Relaxed structures: CoNi6Cu

In CoNi6Cu, one Ni atom in 24 (next to 4 Co and 8 Ni) was replaced by Zn, Pd or Ag. All runs used one cell of 32 atoms, in which the atoms and the lattice relaxed.

CoNi6Cu (P4/mmm), spin-polarized, relaxed in r2SCAN:
{"group": "P4/mmm", "cell": {"a": 3.492, "c": 6.978}, "sites": [["Co", "1a", 0, 0, 0], ["Cu", "1b", 0, 0, 0.5], ["Ni", "1c", 0.5, 0.5, 0], ["Ni", "1d", 0.5, 0.5, 0.5], ["Ni", "4i", 0, 0.5, 0.2463]]}

CoNi6Cu (P4/mmm), spin-polarized, relaxed in r2SCAN+rVV10:
{"group": "P4/mmm", "cell": {"a": 3.478, "c": 6.958}, "sites": [["Co", "1a", 0, 0, 0], ["Cu", "1b", 0, 0, 0.5], ["Ni", "1c", 0.5, 0.5, 0], ["Ni", "1d", 0.5, 0.5, 0.5], ["Ni", "4i", 0, 0.5, 0.2464]]}

Zn substituting for Ni (next to 4 Co and 8 Ni) in CoNi6Cu (P4/mmm), 1 in 24, spin-polarized, relaxed in r2SCAN:
{"group": "I4/mmm", "cell": {"a": 7.018, "c": 13.919}, "sites": [["Co", "8h", 0.2455, 0.2455, 0], ["Cu", "8f", 0.25, 0.25, 0.25], ["Ni", "2a", 0, 0, 0], ["Ni", "4c", 0, 0.5, 0], ["Ni", "4d", 0, 0.5, 0.25], ["Ni", "4e", 0, 0, 0.2509], ["Ni", "16n", 0, 0.25, 0.124], ["Ni", "16n", 0, 0.2516, 0.3762], ["Zn", "2b", 0, 0, 0.5]]}

Zn substituting for Ni (next to 4 Co and 8 Ni) in CoNi6Cu (P4/mmm), 1 in 24, spin-polarized, relaxed in PBEsol:
{"group": "I4/mmm", "cell": {"a": 6.971, "c": 13.896}, "sites": [["Co", "8h", 0.2457, 0.2457, 0.5], ["Cu", "8f", 0.25, 0.25, 0.25], ["Ni", "2b", 0, 0, 0.5], ["Ni", "4c", 0, 0.5, 0], ["Ni", "4d", 0, 0.5, 0.25], ["Ni", "4e", 0, 0, 0.2494], ["Ni", "16n", 0, 0.25, 0.3762], ["Ni", "16n", 0, 0.2517, 0.1237], ["Zn", "2a", 0, 0, 0]]}

Zn substituting for Ni (next to 4 Co and 8 Ni) in CoNi6Cu (P4/mmm), 1 in 24, spin-polarized, relaxed in r2SCAN+rVV10:
{"group": "I4/mmm", "cell": {"a": 6.992, "c": 13.873}, "sites": [["Co", "8h", 0.2456, 0.2456, 0], ["Cu", "8f", 0.25, 0.25, 0.25], ["Ni", "2a", 0, 0, 0], ["Ni", "4c", 0, 0.5, 0], ["Ni", "4d", 0, 0.5, 0.25], ["Ni", "4e", 0, 0, 0.2508], ["Ni", "16n", 0, 0.25, 0.1241], ["Ni", "16n", 0, 0.2516, 0.3762], ["Zn", "2b", 0, 0, 0.5]]}

Pd substituting for Ni (next to 4 Co and 8 Ni) in CoNi6Cu (P4/mmm), 1 in 24, spin-polarized, relaxed in r2SCAN:
{"group": "I4/mmm", "cell": {"a": 7.023, "c": 14.012}, "sites": [["Co", "8h", 0.2449, 0.2449, 0], ["Cu", "8f", 0.25, 0.25, 0.25], ["Ni", "2a", 0, 0, 0], ["Ni", "4c", 0, 0.5, 0], ["Ni", "4d", 0, 0.5, 0.25], ["Ni", "4e", 0, 0, 0.2504], ["Ni", "16n", 0, 0.249, 0.1236], ["Ni", "16n", 0, 0.2551, 0.3744], ["Pd", "2b", 0, 0, 0.5]]}

Pd substituting for Ni (next to 4 Co and 8 Ni) in CoNi6Cu (P4/mmm), 1 in 24, spin-polarized, relaxed in PBEsol:
{"group": "I4/mmm", "cell": {"a": 6.989, "c": 13.945}, "sites": [["Co", "8h", 0.2452, 0.2452, 0], ["Cu", "8f", 0.25, 0.25, 0.25], ["Ni", "2a", 0, 0, 0], ["Ni", "4c", 0, 0.5, 0], ["Ni", "4d", 0, 0.5, 0.25], ["Ni", "4e", 0, 0, 0.2505], ["Ni", "16n", 0, 0.249, 0.1235], ["Ni", "16n", 0, 0.255, 0.3747], ["Pd", "2b", 0, 0, 0.5]]}

Pd substituting for Ni (next to 4 Co and 8 Ni) in CoNi6Cu (P4/mmm), 1 in 24, spin-polarized, relaxed in r2SCAN+rVV10:
{"group": "I4/mmm", "cell": {"a": 6.991, "c": 13.98}, "sites": [["Co", "8h", 0.2449, 0.2449, 0], ["Cu", "8f", 0.25, 0.25, 0.25], ["Ni", "2a", 0, 0, 0], ["Ni", "4c", 0, 0.5, 0], ["Ni", "4d", 0, 0.5, 0.25], ["Ni", "4e", 0, 0, 0.2504], ["Ni", "16n", 0, 0.249, 0.1237], ["Ni", "16n", 0, 0.255, 0.3744], ["Pd", "2b", 0, 0, 0.5]]}

Ag substituting for Ni (next to 4 Co and 8 Ni) in CoNi6Cu (P4/mmm), 1 in 24, spin-polarized, relaxed in r2SCAN:
{"group": "I4/mmm", "cell": {"a": 7.047, "c": 13.996}, "sites": [["Ag", "2b", 0, 0, 0.5], ["Co", "8h", 0.2422, 0.2422, 0], ["Cu", "8f", 0.25, 0.25, 0.25], ["Ni", "2a", 0, 0, 0], ["Ni", "4c", 0, 0.5, 0], ["Ni", "4d", 0, 0.5, 0.25], ["Ni", "4e", 0, 0, 0.2512], ["Ni", "16n", 0, 0.2488, 0.1241], ["Ni", "16n", 0, 0.2568, 0.3736]]}

Ag substituting for Ni (next to 4 Co and 8 Ni) in CoNi6Cu (P4/mmm), 1 in 24, spin-polarized, relaxed in PBEsol:
{"group": "I4/mmm", "cell": {"a": 7.004, "c": 13.948}, "sites": [["Ag", "2b", 0, 0, 0.5], ["Co", "8h", 0.2425, 0.2425, 0], ["Cu", "8f", 0.25, 0.25, 0.25], ["Ni", "2a", 0, 0, 0], ["Ni", "4c", 0, 0.5, 0], ["Ni", "4d", 0, 0.5, 0.25], ["Ni", "4e", 0, 0, 0.251], ["Ni", "16n", 0, 0.2489, 0.1239], ["Ni", "16n", 0, 0.2565, 0.3739]]}

Ag substituting for Ni (next to 4 Co and 8 Ni) in CoNi6Cu (P4/mmm), 1 in 24, spin-polarized, relaxed in r2SCAN+rVV10:
{"group": "I4/mmm", "cell": {"a": 7.02, "c": 13.947}, "sites": [["Ag", "2b", 0, 0, 0.5], ["Co", "8h", 0.2423, 0.2423, 0], ["Cu", "8f", 0.25, 0.25, 0.25], ["Ni", "2a", 0, 0, 0], ["Ni", "4c", 0, 0.5, 0], ["Ni", "4d", 0, 0.5, 0.25], ["Ni", "4e", 0, 0, 0.2511], ["Ni", "16n", 0, 0.2488, 0.1242], ["Ni", "16n", 0, 0.2567, 0.3736]]}
